Relaxed structures: ZrNi6Si6

A uniaxial stress strained ZrNi6Si6 along [0001]. Positive strain is tensile. Indices refer to the conventional cell of the ordered crystal (P6/mmm). The atoms and the rest of the lattice relaxed, so that the only stress is the imposed one.

ZrNi6Si6 (P6/mmm), -0.75% uniaxial strain along [0001], relaxed in r2SCAN (VASP):
{"group": "P6/mmm", "cell": {"a": 4.924, "c": 7.467}, "sites": [["Ni", "6i", 0, 0.5, 0.2511], ["Si", "2c", "1/3", "2/3", 0], ["Si", "2d", "1/3", "2/3", 0.5], ["Si", "2e", 0, 0, 0.3446], ["Zr", "1a", 0, 0, 0]]}

ZrNi6Si6 (P6/mmm), -0.75% uniaxial strain along [0001], relaxed in PBEsol (VASP):
{"group": "P6/mmm", "cell": {"a": 4.906, "c": 7.476}, "sites": [["Ni", "6i", 0, 0.5, 0.2507], ["Si", "2c", "1/3", "2/3", 0], ["Si", "2d", "1/3", "2/3", 0.5], ["Si", "2e", 0, 0, 0.3442], ["Zr", "1a", 0, 0, 0]]}

ZrNi6Si6 (P6/mmm), +0.75% uniaxial strain along [0001], relaxed in r2SCAN (VASP):
{"group": "P6/mmm", "cell": {"a": 4.904, "c": 7.58}, "sites": [["Ni", "6i", 0, 0.5, 0.2515], ["Si", "2c", "1/3", "2/3", 0], ["Si", "2d", "1/3", "2/3", 0.5], ["Si", "2e", 0, 0, 0.3448], ["Zr", "1a", 0, 0, 0]]}

ZrNi6Si6 (P6/mmm), +0.75% uniaxial strain along [0001], relaxed in PBEsol (VASP):
{"group": "P6/mmm", "cell": {"a": 4.886, "c": 7.589}, "sites": [["Ni", "6i", 0, 0.5, 0.2511], ["Si", "2c", "1/3", "2/3", 0], ["Si", "2d", "1/3", "2/3", 0.5], ["Si", "2e", 0, 0, 0.3444], ["Zr", "1a", 0, 0, 0]]}

ZrNi6Si6 (P6/mmm), +1.5% uniaxial strain along [0001], relaxed in r2SCAN (VASP):
{"group": "P6/mmm", "cell": {"a": 4.895, "c": 7.636}, "sites": [["Ni", "6i", 0, 0.5, 0.2517], ["Si", "2c", "1/3", "2/3", 0], ["Si", "2d", "1/3", "2/3", 0.5], ["Si", "2e", 0, 0, 0.345], ["Zr", "1a", 0, 0, 0]]}

ZrNi6Si6 (P6/mmm), +1.5% uniaxial strain along [0001], relaxed in PBEsol (VASP):
{"group": "P6/mmm", "cell": {"a": 4.877, "c": 7.645}, "sites": [["Ni", "6i", 0, 0.5, 0.2513], ["Si", "2c", "1/3", "2/3", 0], ["Si", "2d", "1/3", "2/3", 0.5], ["Si", "2e", 0, 0, 0.3445], ["Zr", "1a", 0, 0, 0]]}

ZrNi6Si6 (P6/mmm), +1.5% uniaxial strain along [0001], other dimensions held, relaxed in r2SCAN (VASP):
{"group": "P6/mmm", "cell": {"a": 4.914, "c": 7.636}, "sites": [["Ni", "6i", 0, 0.5, 0.2517], ["Si", "2c", "1/3", "2/3", 0], ["Si", "2d", "1/3", "2/3", 0.5], ["Si", "2e", 0, 0, 0.3448], ["Zr", "1a", 0, 0, 0]]}

ZrNi6Si6 (P6/mmm), +1.5% uniaxial strain along [0001], other dimensions held, relaxed in PBEsol (VASP):
{"group": "P6/mmm", "cell": {"a": 4.896, "c": 7.645}, "sites": [["Ni", "6i", 0, 0.5, 0.2513], ["Si", "2c", "1/3", "2/3", 0], ["Si", "2d", "1/3", "2/3", 0.5], ["Si", "2e", 0, 0, 0.3444], ["Zr", "1a", 0, 0, 0]]}
